Ca2InMnO5 (Ima2)

The starting structure is that of Ca2MnGaO5 (Cc), with Ga replaced by In.

VASP relaxed the atoms and the lattice in PBE+U, with PBE PAW potentials (O, Ca_pv, Mn_pv, In_d), a 520 eV cutoff, Gaussian smearing of 0.05 eV, U = 3.9 eV on Mn d and 4×4×5 k-points along the computed cell's own vectors. r2SCAN was run once at that geometry, with no U, from the same starting spins. The spins are collinear and spin–orbit coupling is left out, so no moment has an orbital part. An atom's moment is the part within a sphere round it, so the atoms' moments needn't add up to the cell's. In a test, such moments on V to Ni lay typically 0.2 to 0.4 μB from measured ordered moments. In a test, a search of spin orders like the one below ended with antiparallel spins for three in four known antiferromagnets, and with parallel ones for seven in eight ferromagnets.

Computing times, on virtual CPUs of a shared server
Method | k-points | Work | Runs | Total CPU time
PBE+U (VASP) | 4×4×5 | 1 cell of 18 atoms, relaxed | 5 | 2.8 h
r2SCAN (VASP) | 4×4×5 | 1 cell of 18 atoms, fixed geometry | 1 | 77 min
A total includes any relaxation, mostly from another method's geometry, and further runs for band edges, spin states, other properties or references, whose cells and meshes can differ.

In a metal, r2SCAN tends to overstate moments. The PBE+U formation energy is against the pure elements, each relaxed by the same method but with no U on Mn. It includes the fitted corrections of Wang et al. (2021) that the Materials Project uses: −0.687 eV for each O and −1.668 eV for each Mn. In a test on known compounds, such values lay typically 0.05 eV per atom from measured enthalpies, and over 0.18 in one case of ten. It doesn't show whether the crystal is stable against other compounds.

The crystal is orthorhombic (Ima2). Its 18-atom cell in POSCAR format:
Ca2InMnO5
1.0
8.3826 -2.8091 0.1183
8.3826 2.8091 0.1183
-1.8428 0 5.1269
O Ca Mn In
10 4 2 2
Direct
0.1629 0.8371 0.3299
0.8371 0.1629 0.8299
0.2141 0.554 0.7
0.7859 0.446 0.432
0.554 0.2141 0.2
0.446 0.7859 0.932
0.239 0.2289 0.7505
0.761 0.7711 0.7826
0.7711 0.761 0.2826
0.2289 0.239 0.2505
0.4189 0.8715 0.3951
0.5811 0.1285 0.6047
0.8715 0.4189 0.8951
0.1285 0.5811 0.1047
0.5 0 0.0176
0 0.5 0.5176
0.2031 0.7969 0.7218
0.7969 0.2031 0.2218

Spin moments in μB, in the same order of atoms:
PBE+U: 0.01 0.01 0.01 0.01 0.01 0.01 −0.04 −0.04 −0.04 −0.04 0.00 0.00 0.00 0.00 3.90 3.90 0.02 0.02
r2SCAN: 0.01 0.01 0.02 0.02 0.02 0.02 0.02 0.02 0.02 0.02 0.00 0.00 0.00 0.00 3.74 3.74 0.03 0.03

Property | Method and value
Net spin moment of the 18-atom cell | PBE+U gives 8.00 μB, r2SCAN gives 8.00 μB
Formation energy | PBE+U gives −2.571 eV/atom
Volume | PBE+U gives 13.48 Å³ per atom

In PBE+U the state given has parallel spins, and no gap or one of under 0.1 eV. Its spins started with sizes of 5 μB on Mn. The crystal was first relaxed from a start with parallel spins, and one other pattern of signs was then tried at that geometry. The first state is the one given. The other had antiparallel spins that cancel, and lay 68 meV per atom of Mn above it. An order that wasn't tried may lie lower. The relaxation kept the symmetry of the atoms and their starting spins. Any distortions of under 0.02 Å were then averaged out. The crystal started in the space group Cc and ended in Ima2.